Tetragonal Sr2CaMgF8 from first principles

This crystal was modelled from SrCaF4 (P4/mmm; itself made from CaF2 by substitution) by replacing 50% of the Ca by Mg in an ordered pattern.

Method
Structure relaxed by PBEsol in our DFT code. Also run on that structure: the hybrid HSE03 (VASP). Relaxed separately: the machine-learned potential SevenNet-0 and r2SCAN (our DFT code).

A machine-learned potential finds that this structure, once disturbed, distorts and gains at least 45 meV per atom.

Properties
Property | PBEsol | HSE03 | SevenNet-0 | r2SCAN
Band gap (eV) | 6.27 | 8.21 | n/a | 7.02
Formation energy (eV/atom) | −3.757 | n/a | −3.709 | −4.033
Volume per atom (Å³) | 13.75 | n/a | 14.41 | 13.89
Mean static permittivity | 13.1 | n/a | n/a | 12.3
Harmonic-mean electron mass (m_e) | 0.558 | n/a | n/a | 0.586
Harmonic-mean hole mass (m_e) | 2.21 | n/a | n/a | 2.28
Mean electronic permittivity | 2.30 | n/a | n/a | 2.17

In PBEsol the gap is indirect; the valence edge is mainly F p.

Stability
At 0 K, PBEsol finds it unstable, with imaginary vibration at the zone centre (down to 139i cm⁻¹).

Structure
The crystal is tetragonal (I4/mmm). Its primitive cell in fractional coordinates:
a, b, c = 5.46, 5.46, 6.75 Å; α, β, γ = 66.14°, 113.86°, 90°
F 0.1244 0.3756 0.7298
F 0.6054 0.8946 0.7298
F 0.8946 0.6054 0.2702
F 0.3756 0.1244 0.2702
F 0.3756 0.6054 0.2702
F 0.8946 0.1244 0.2702
F 0.6054 0.3756 0.7298
F 0.1244 0.8946 0.7298
Mg 0.25 0.25 0.5
Ca 0.75 0.75 0.5
Sr 0 0 0
Sr 0.5 0.5 0

Sr has 8 F at 2.44 Å; Ca has 8 F at 2.37 Å; Mg has 8 F at 2.25 Å.

Computing times, on virtual CPUs of a shared Intel Xeon (Granite Rapids) server
Method | k-points | One run
PBEsol (our DFT code) | 5×5×5 | 12 s on 1 CPU
r2SCAN (our DFT code) | 5×5×5 | 21 s on 1 CPU
HSE03 (VASP) | 3×3×3 | not given
SevenNet-0 | n/a | under 1 s on 1 CPU
One run is the wall time to compute the 12-atom cell from scratch, at fixed geometry with those k-points, plus any analysis of its bands, orbitals and charges, which differs between methods.